Relaxed structures: Be2GeSiAs4

In Be2GeSiAs4, a fraction x of the Be atoms was replaced by Mn. Every composition used one cell of 8 atoms with 2 of these sites, and the atoms and the lattice relaxed.

Be2GeSiAs4 (I-4), relaxed in PBEsol (our DFT code):
{"group": "I-4", "cell": {"a": 5.346, "c": 10.717}, "sites": [["As", "8g", 0.2243, 0.2439, 0.8726], ["Be", "2a", 0, 0, 0], ["Be", "2d", 0, 0.5, 0.75], ["Ge", "2b", 0, 0, 0.5], ["Si", "2c", 0, 0.5, 0.25]]}

Be2GeSiAs4 (I-4), relaxed in BEEF-vdW (VASP):
{"group": "I-4", "cell": {"a": 5.427, "c": 10.879}, "sites": [["As", "8g", 0.2244, 0.243, 0.8724], ["Be", "2a", 0, 0, 0], ["Be", "2d", 0, 0.5, 0.75], ["Ge", "2b", 0, 0, 0.5], ["Si", "2c", 0, 0.5, 0.25]]}

MnBeGeSiAs4 (I-4), spin-polarized, relaxed in PBEsol (our DFT code):
{"group": "I-4", "cell": {"a": 5.485, "c": 11.033}, "sites": [["As", "8g", 0.2406, 0.258, 0.8661], ["Be", "2d", 0, 0.5, 0.75], ["Ge", "2b", 0, 0, 0.5], ["Mn", "2a", 0, 0, 0], ["Si", "2c", 0, 0.5, 0.25]]}

MnBeGeSiAs4 (I-4), spin-polarized, relaxed in BEEF-vdW (VASP):
{"group": "I-4", "cell": {"a": 5.594, "c": 11.235}, "sites": [["As", "8g", 0.2411, 0.7434, 0.6348], ["Be", "2d", 0, 0.5, 0.75], ["Ge", "2b", 0, 0, 0.5], ["Mn", "2a", 0, 0, 0], ["Si", "2c", 0, 0.5, 0.25]]}

Mn2GeSiAs4 (I-4), spin-polarized, not the ground state, relaxed in PBEsol (our DFT code):
{"group": "I-4", "cell": {"a": 5.668, "c": 11.004}, "sites": [["As", "8g", 0.2401, 0.7511, 0.129], ["Ge", "2b", 0, 0, 0.5], ["Mn", "2a", 0, 0, 0], ["Mn", "2d", 0, 0.5, 0.75], ["Si", "2c", 0, 0.5, 0.25]]}

Mn2GeSiAs4 (I-4), spin-polarized, not the ground state, relaxed in BEEF-vdW (VASP):
{"group": "I-4", "cell": {"a": 5.87, "c": 11.193}, "sites": [["As", "8g", 0.2357, 0.2586, 0.3713], ["Ge", "2b", 0, 0, 0.5], ["Mn", "2a", 0, 0, 0], ["Mn", "2d", 0, 0.5, 0.75], ["Si", "2c", 0, 0.5, 0.25]]}
